Relaxed structures: SrPbSSe

In SrPbSSe, every Pb atom was replaced by Ge or Sn. Each began in the structure of SrPbSSe, and the atoms and the lattice relaxed within its symmetry.

SrPbSSe (P4/mmm), relaxed in HSE06 (VASP):
{"group": "P4/mmm", "cell": {"a": 4.333, "c": 6.093}, "sites": [["Pb", "1d", 0.5, 0.5, 0.5], ["S", "1b", 0, 0, 0.5], ["Se", "1c", 0.5, 0.5, 0], ["Sr", "1a", 0, 0, 0]]}

SrPbSSe (P4/mmm), relaxed in PBEsol (VASP):
{"group": "P4/mmm", "cell": {"a": 4.289, "c": 6.022}, "sites": [["Pb", "1d", 0.5, 0.5, 0.5], ["S", "1b", 0, 0, 0.5], ["Se", "1c", 0.5, 0.5, 0], ["Sr", "1a", 0, 0, 0]]}

SrPbSSe (P4/mmm), relaxed in LDA (GPAW):
{"group": "P4/mmm", "cell": {"a": 4.242, "c": 5.957}, "sites": [["Pb", "1d", 0.5, 0.5, 0.5], ["S", "1b", 0, 0, 0.5], ["Se", "1c", 0.5, 0.5, 0], ["Sr", "1a", 0, 0, 0]]}

SrPbSSe (P4/mmm), relaxed in MS0 (VASP):
{"group": "P4/mmm", "cell": {"a": 4.349, "c": 6.078}, "sites": [["Pb", "1d", 0.5, 0.5, 0.5], ["S", "1b", 0, 0, 0.5], ["Se", "1c", 0.5, 0.5, 0], ["Sr", "1a", 0, 0, 0]]}

SrPbSSe (P4/mmm), relaxed in MS2 (VASP):
{"group": "P4/mmm", "cell": {"a": 4.328, "c": 6.063}, "sites": [["Pb", "1d", 0.5, 0.5, 0.5], ["S", "1b", 0, 0, 0.5], ["Se", "1c", 0.5, 0.5, 0], ["Sr", "1a", 0, 0, 0]]}

SrPbSSe (P4/mmm), relaxed in vdW-DF (SIESTA):
{"group": "P4/mmm", "cell": {"a": 4.443, "c": 6.25}, "sites": [["Pb", "1d", 0.5, 0.5, 0.5], ["S", "1b", 0, 0, 0.5], ["Se", "1c", 0.5, 0.5, 0], ["Sr", "1a", 0, 0, 0]]}

SrGeSSe (P4/mmm), unstable to distortion according to a learned potential, relaxed in HSE06 (VASP):
{"group": "P4/mmm", "cell": {"a": 4.2, "c": 5.809}, "sites": [["Ge", "1d", 0.5, 0.5, 0.5], ["S", "1b", 0, 0, 0.5], ["Se", "1c", 0.5, 0.5, 0], ["Sr", "1a", 0, 0, 0]]}

SrGeSSe (P4/mmm), unstable to distortion according to a learned potential, relaxed in PBEsol (VASP):
{"group": "P4/mmm", "cell": {"a": 4.16, "c": 5.744}, "sites": [["Ge", "1d", 0.5, 0.5, 0.5], ["S", "1b", 0, 0, 0.5], ["Se", "1c", 0.5, 0.5, 0], ["Sr", "1a", 0, 0, 0]]}

SrGeSSe (P4/mmm), unstable to distortion according to a learned potential, relaxed in LDA (GPAW):
{"group": "P4/mmm", "cell": {"a": 4.117, "c": 5.692}, "sites": [["Ge", "1d", 0.5, 0.5, 0.5], ["S", "1b", 0, 0, 0.5], ["Se", "1c", 0.5, 0.5, 0], ["Sr", "1a", 0, 0, 0]]}

SrGeSSe (P4/mmm), unstable to distortion according to a learned potential, relaxed in MS0 (VASP):
{"group": "P4/mmm", "cell": {"a": 4.233, "c": 5.795}, "sites": [["Ge", "1d", 0.5, 0.5, 0.5], ["S", "1b", 0, 0, 0.5], ["Se", "1c", 0.5, 0.5, 0], ["Sr", "1a", 0, 0, 0]]}

SrGeSSe (P4/mmm), unstable to distortion according to a learned potential, relaxed in MS2 (VASP):
{"group": "P4/mmm", "cell": {"a": 4.21, "c": 5.778}, "sites": [["Ge", "1d", 0.5, 0.5, 0.5], ["S", "1b", 0, 0, 0.5], ["Se", "1c", 0.5, 0.5, 0], ["Sr", "1a", 0, 0, 0]]}

SrGeSSe (P4/mmm), unstable to distortion according to a learned potential, relaxed in vdW-DF (SIESTA):
{"group": "P4/mmm", "cell": {"a": 4.324, "c": 5.972}, "sites": [["Ge", "1d", 0.5, 0.5, 0.5], ["S", "1b", 0, 0, 0.5], ["Se", "1c", 0.5, 0.5, 0], ["Sr", "1a", 0, 0, 0]]}

SrSnSSe (P4/mmm), unstable to distortion according to a learned potential, relaxed in HSE06 (VASP):
{"group": "P4/mmm", "cell": {"a": 4.292, "c": 6.013}, "sites": [["S", "1b", 0, 0, 0.5], ["Se", "1c", 0.5, 0.5, 0], ["Sn", "1d", 0.5, 0.5, 0.5], ["Sr", "1a", 0, 0, 0]]}

SrSnSSe (P4/mmm), unstable to distortion according to a learned potential, relaxed in PBEsol (VASP):
{"group": "P4/mmm", "cell": {"a": 4.248, "c": 5.941}, "sites": [["S", "1b", 0, 0, 0.5], ["Se", "1c", 0.5, 0.5, 0], ["Sn", "1d", 0.5, 0.5, 0.5], ["Sr", "1a", 0, 0, 0]]}

SrSnSSe (P4/mmm), unstable to distortion according to a learned potential, relaxed in LDA (GPAW):
{"group": "P4/mmm", "cell": {"a": 4.204, "c": 5.881}, "sites": [["S", "1b", 0, 0, 0.5], ["Se", "1c", 0.5, 0.5, 0], ["Sn", "1d", 0.5, 0.5, 0.5], ["Sr", "1a", 0, 0, 0]]}

SrSnSSe (P4/mmm), unstable to distortion according to a learned potential, relaxed in MS0 (VASP):
{"group": "P4/mmm", "cell": {"a": 4.312, "c": 6.0}, "sites": [["S", "1b", 0, 0, 0.5], ["Se", "1c", 0.5, 0.5, 0], ["Sn", "1d", 0.5, 0.5, 0.5], ["Sr", "1a", 0, 0, 0]]}

SrSnSSe (P4/mmm), unstable to distortion according to a learned potential, relaxed in MS2 (VASP):
{"group": "P4/mmm", "cell": {"a": 4.287, "c": 5.98}, "sites": [["S", "1b", 0, 0, 0.5], ["Se", "1c", 0.5, 0.5, 0], ["Sn", "1d", 0.5, 0.5, 0.5], ["Sr", "1a", 0, 0, 0]]}

SrSnSSe (P4/mmm), unstable to distortion according to a learned potential, relaxed in vdW-DF (SIESTA):
{"group": "P4/mmm", "cell": {"a": 4.407, "c": 6.174}, "sites": [["S", "1b", 0, 0, 0.5], ["Se", "1c", 0.5, 0.5, 0], ["Sn", "1d", 0.5, 0.5, 0.5], ["Sr", "1a", 0, 0, 0]]}

SrSnSSe (P4/mmm), held on the lattice of SrPbSSe, relaxed in HSE06 (VASP):
{"group": "P4/mmm", "cell": {"a": 4.333, "c": 6.093}, "sites": [["S", "1b", 0, 0, 0.5], ["Se", "1c", 0.5, 0.5, 0], ["Sn", "1d", 0.5, 0.5, 0.5], ["Sr", "1a", 0, 0, 0]]}

SrSnSSe (P4/mmm), held on the lattice of SrPbSSe, relaxed in PBEsol (VASP):
{"group": "P4/mmm", "cell": {"a": 4.289, "c": 6.022}, "sites": [["S", "1b", 0, 0, 0.5], ["Se", "1c", 0.5, 0.5, 0], ["Sn", "1d", 0.5, 0.5, 0.5], ["Sr", "1a", 0, 0, 0]]}

SrSnSSe (P4/mmm), held on the lattice of SrPbSSe, relaxed in LDA (GPAW):
{"group": "P4/mmm", "cell": {"a": 4.242, "c": 5.957}, "sites": [["S", "1b", 0, 0, 0.5], ["Se", "1c", 0.5, 0.5, 0], ["Sn", "1d", 0.5, 0.5, 0.5], ["Sr", "1a", 0, 0, 0]]}

SrSnSSe (P4/mmm), held on the lattice of SrPbSSe, relaxed in MS0 (VASP):
{"group": "P4/mmm", "cell": {"a": 4.349, "c": 6.078}, "sites": [["S", "1b", 0, 0, 0.5], ["Se", "1c", 0.5, 0.5, 0], ["Sn", "1d", 0.5, 0.5, 0.5], ["Sr", "1a", 0, 0, 0]]}

SrSnSSe (P4/mmm), held on the lattice of SrPbSSe, relaxed in MS2 (VASP):
{"group": "P4/mmm", "cell": {"a": 4.328, "c": 6.064}, "sites": [["S", "1b", 0, 0, 0.5], ["Se", "1c", 0.5, 0.5, 0], ["Sn", "1d", 0.5, 0.5, 0.5], ["Sr", "1a", 0, 0, 0]]}

SrSnSSe (P4/mmm), held on the lattice of SrPbSSe, relaxed in vdW-DF (SIESTA):
{"group": "P4/mmm", "cell": {"a": 4.443, "c": 6.25}, "sites": [["S", "1b", 0, 0, 0.5], ["Se", "1c", 0.5, 0.5, 0], ["Sn", "1d", 0.5, 0.5, 0.5], ["Sr", "1a", 0, 0, 0]]}
